Relaxed structures: Ta2NbCN2

In Ta2NbCN2, a fraction x of the Nb atoms was replaced by V. Every composition used one cell of 12 atoms with 2 of these sites, and the atoms and the lattice relaxed.

Ta2VCN2 (P3m1), relaxed in PBE (GPAW):
{"group": "P3m1", "cell": {"a": 2.934, "c": 8.426}, "sites": [["C", "1a", 0, 0, 0.3455], ["N", "1a", 0, 0, 0.6603], ["N", "1a", 0, 0, 0.9968], ["Ta", "1b", "1/3", "2/3", 0.1736], ["Ta", "1b", "1/3", "2/3", 0.8262], ["V", "1b", "1/3", "2/3", 0.4975]]}
